Relaxed structures: Pd2CuIn

In Pd2CuIn, one Cu atom in 8 was replaced by Li, Fe or Co. All runs used one cell of 32 atoms, in which the atoms and the lattice relaxed.

Pd2CuIn (P4/mmm), relaxed in HSE12s:
{"group": "P4/mmm", "cell": {"a": 4.105, "c": 3.66}, "sites": [["Cu", "1a", 0, 0, 0], ["In", "1c", 0.5, 0.5, 0], ["Pd", "2e", 0, 0.5, 0.5]]}

Li substituting for Cu in Pd2CuIn (P4/mmm), 1 in 8, relaxed in r2SCAN:
{"group": "I4/mmm", "cell": {"a": 8.139, "c": 14.767}, "sites": [["Cu", "2b", 0, 0, 0.5], ["Cu", "4c", 0, 0.5, 0], ["Cu", "4d", 0, 0.5, 0.25], ["Cu", "4e", 0, 0, 0.2484], ["In", "8f", 0.25, 0.25, 0.25], ["In", "8h", 0.2492, 0.2492, 0.5], ["Li", "2a", 0, 0, 0], ["Pd", "16n", 0, 0.2494, 0.3747], ["Pd", "16n", 0, 0.2518, 0.1252]]}

Li substituting for Cu in Pd2CuIn (P4/mmm), 1 in 8, relaxed in PBEsol:
{"group": "I4/mmm", "cell": {"a": 8.071, "c": 14.724}, "sites": [["Cu", "2b", 0, 0, 0.5], ["Cu", "4c", 0, 0.5, 0], ["Cu", "4d", 0, 0.5, 0.25], ["Cu", "4e", 0, 0, 0.2485], ["In", "8f", 0.25, 0.25, 0.25], ["In", "8h", 0.2495, 0.2495, 0.5], ["Li", "2a", 0, 0, 0], ["Pd", "16n", 0, 0.2493, 0.3748], ["Pd", "16n", 0, 0.2519, 0.1253]]}

Li substituting for Cu in Pd2CuIn (P4/mmm), 1 in 8, relaxed in HSE06:
{"group": "I4/mmm", "cell": {"a": 8.206, "c": 14.678}, "sites": [["Cu", "2b", 0, 0, 0.5], ["Cu", "4c", 0, 0.5, 0], ["Cu", "4d", 0, 0.5, 0.25], ["Cu", "4e", 0, 0, 0.2488], ["In", "8f", 0.25, 0.25, 0.25], ["In", "8h", 0.2489, 0.2489, 0.5], ["Li", "2a", 0, 0, 0], ["Pd", "16n", 0, 0.2497, 0.3747], ["Pd", "16n", 0, 0.2513, 0.1248]]}

Li substituting for Cu in Pd2CuIn (P4/mmm), 1 in 8, relaxed in HSE12s:
{"group": "I4/mmm", "cell": {"a": 8.233, "c": 14.581}, "sites": [["Cu", "2b", 0, 0, 0.5], ["Cu", "4c", 0, 0.5, 0], ["Cu", "4d", 0, 0.5, 0.25], ["Cu", "4e", 0, 0, 0.2489], ["In", "8f", 0.25, 0.25, 0.25], ["In", "8h", 0.2486, 0.2486, 0.5], ["Li", "2a", 0, 0, 0], ["Pd", "16n", 0, 0.2498, 0.3746], ["Pd", "16n", 0, 0.251, 0.1246]]}

Fe substituting for Cu in Pd2CuIn (P4/mmm), 1 in 8, spin-polarized, relaxed in r2SCAN:
{"group": "I4/mmm", "cell": {"a": 8.13, "c": 14.808}, "sites": [["Cu", "2b", 0, 0, 0.5], ["Cu", "4c", 0, 0.5, 0], ["Cu", "4d", 0, 0.5, 0.25], ["Cu", "4e", 0, 0, 0.2481], ["Fe", "2a", 0, 0, 0], ["In", "8f", 0.25, 0.25, 0.25], ["In", "8h", 0.2453, 0.2453, 0.5], ["Pd", "16n", 0, 0.25, 0.123], ["Pd", "16n", 0, 0.25, 0.3736]]}

Fe substituting for Cu in Pd2CuIn (P4/mmm), 1 in 8, spin-polarized, relaxed in PBEsol:
{"group": "I4/mmm", "cell": {"a": 8.057, "c": 14.777}, "sites": [["Cu", "2b", 0, 0, 0.5], ["Cu", "4c", 0, 0.5, 0], ["Cu", "4d", 0, 0.5, 0.25], ["Cu", "4e", 0, 0, 0.2488], ["Fe", "2a", 0, 0, 0], ["In", "8f", 0.25, 0.25, 0.25], ["In", "8h", 0.2464, 0.2464, 0.5], ["Pd", "16n", 0, 0.2497, 0.1234], ["Pd", "16n", 0, 0.2502, 0.374]]}

Fe substituting for Cu in Pd2CuIn (P4/mmm), 1 in 8, spin-polarized, relaxed in HSE06:
{"group": "I4/mmm", "cell": {"a": 8.182, "c": 14.819}, "sites": [["Cu", "2b", 0, 0, 0.5], ["Cu", "4c", 0, 0.5, 0], ["Cu", "4d", 0, 0.5, 0.25], ["Cu", "4e", 0, 0, 0.248], ["Fe", "2a", 0, 0, 0], ["In", "8f", 0.25, 0.25, 0.25], ["In", "8h", 0.2445, 0.2445, 0.5], ["Pd", "16n", 0, 0.25, 0.1233], ["Pd", "16n", 0, 0.2501, 0.3734]]}

Fe substituting for Cu in Pd2CuIn (P4/mmm), 1 in 8, spin-polarized, relaxed in HSE12s:
{"group": "I4/mmm", "cell": {"a": 8.209, "c": 14.747}, "sites": [["Cu", "2b", 0, 0, 0.5], ["Cu", "4c", 0, 0.5, 0], ["Cu", "4d", 0, 0.5, 0.25], ["Cu", "4e", 0, 0, 0.248], ["Fe", "2a", 0, 0, 0], ["In", "8f", 0.25, 0.25, 0.25], ["In", "8h", 0.2441, 0.2441, 0.5], ["Pd", "16n", 0, 0.25, 0.3733], ["Pd", "16n", 0, 0.2503, 0.1234]]}

Co substituting for Cu in Pd2CuIn (P4/mmm), 1 in 8, spin-polarized, relaxed in r2SCAN (doubtful: the run may have ended in a false, metastable or unconverged electronic or spin state):
{"group": "I4/mmm", "cell": {"a": 8.114, "c": 14.839}, "sites": [["Co", "2a", 0, 0, 0], ["Cu", "2b", 0, 0, 0.5], ["Cu", "4c", 0, 0.5, 0], ["Cu", "4d", 0, 0.5, 0.25], ["Cu", "4e", 0, 0, 0.2502], ["In", "8f", 0.25, 0.25, 0.25], ["In", "8h", 0.2496, 0.2496, 0.5], ["Pd", "16n", 0, 0.2496, 0.125], ["Pd", "16n", 0, 0.2505, 0.3748]]}

Co substituting for Cu in Pd2CuIn (P4/mmm), 1 in 8, spin-polarized, relaxed in PBEsol:
{"group": "I4/mmm", "cell": {"a": 8.042, "c": 14.789}, "sites": [["Co", "2a", 0, 0, 0], ["Cu", "2b", 0, 0, 0.5], ["Cu", "4c", 0, 0.5, 0], ["Cu", "4d", 0, 0.5, 0.25], ["Cu", "4e", 0, 0, 0.2512], ["In", "8f", 0.25, 0.25, 0.25], ["In", "8h", 0.2481, 0.2481, 0], ["Pd", "16n", 0, 0.249, 0.1256], ["Pd", "16n", 0, 0.2506, 0.3756]]}

Co substituting for Cu in Pd2CuIn (P4/mmm), 1 in 8, spin-polarized, relaxed in HSE06:
{"group": "I4/mmm", "cell": {"a": 8.183, "c": 14.788}, "sites": [["Co", "2a", 0, 0, 0], ["Cu", "2b", 0, 0, 0.5], ["Cu", "4c", 0, 0.5, 0], ["Cu", "4d", 0, 0.5, 0.25], ["Cu", "4e", 0, 0, 0.249], ["In", "8f", 0.25, 0.25, 0.25], ["In", "8h", 0.2466, 0.2466, 0.5], ["Pd", "16n", 0, 0.2497, 0.1238], ["Pd", "16n", 0, 0.25, 0.3739]]}
